Monoclinic CaLi2SiSTe3 from first principles

This crystal was modelled from BaAg2SiSTe3 (Cm) by replacing Ba by Ca, then replacing Ag by Li.

r2SCAN: meta-GGA DFT (our DFT code), gave the structure
G0W0@r2SCAN: many-body GW (VASP), at the r2SCAN geometry
PBEsol: plane-wave DFT (our DFT code), relaxed for itself

Computing times, on virtual CPUs of a shared AMD EPYC server
Method | k-points | One run
r2SCAN (our DFT code) | 5×5×6 | 87 s on 1 CPU
PBEsol (our DFT code) | 5×5×6 | 60 s on 1 CPU
mBEEF (VASP) | 5×5×6 | not given
DD-PBE0 (our DFT code) | 3×3×3 | 56 s on 1 CPU
HSE06 (our DFT code) | 3×3×3 | 74 s on 1 CPU
G0W0@r2SCAN (VASP) | 2×2×3 | not given
evGW@r2SCAN (VASP) | 2×2×3 | not given
One run is the wall time to compute the 8-atom cell from scratch, at fixed geometry with those k-points, plus any analysis of its bands, orbitals and charges, which differs between methods. One run of DD-PBE0 (our DFT code) leaves out the run for its permittivity. Semilocal runs correct the energies, forces and stresses of HSE06 (our DFT code) for a coarse k-mesh, and a single run's time leaves them out.

The cell's proportions changed by 44% as it relaxed. The G0W0@r2SCAN k-mesh misses a band edge, which was reached by a step of 0.59 eV along the r2SCAN bands. Spin-orbit coupling is left out of the properties listed below, though the crystal holds Te. The formation energy's elemental references include the S8 molecule.

Monoclinic, Cm (No. 8), with a = 8.699 Å, b = 10.129 Å, c = 6.318 Å, β = 129.7°
Si 2a (0.999, 0, 0.447)
S 2a (0.950, 0, 0.072)
Li 4b (0.484, 0.2684, 0.005)
Te 2a (0.366, 0, 0.868), 4b (0.357, 0.2937, 0.482)
Ca 2a (0.557, 0, 0.537)

Li has 1 S at 2.43 and 3 Te at 2.74 to 2.84 Å; Si has 1 S at 2.12 and 3 Te at 2.51 to 2.53 Å.

Property | r2SCAN | G0W0@r2SCAN | PBEsol
Band gap (eV) | 1.36 | 2.34 | 0.75
Formation energy (eV/atom) | −1.067 | n/a | −0.916
Volume per atom (Å³) | 26.78 | n/a | 25.14
Mean static permittivity | 12.3 | n/a | n/a
Bulk modulus (GPa) | n/a | n/a | 24
Harmonic-mean electron mass (m_e) | 0.402 | n/a | 0.365

In r2SCAN the gap is direct; the valence edge is mainly Te p; the conduction edge is mainly Te p and Si s. evGW@r2SCAN tends to overestimate gaps. The self-consistent evGW@r2SCAN in the program VASP gives a band gap of 2.70 eV.

At 0 K, r2SCAN finds no imaginary vibration at the zone centre.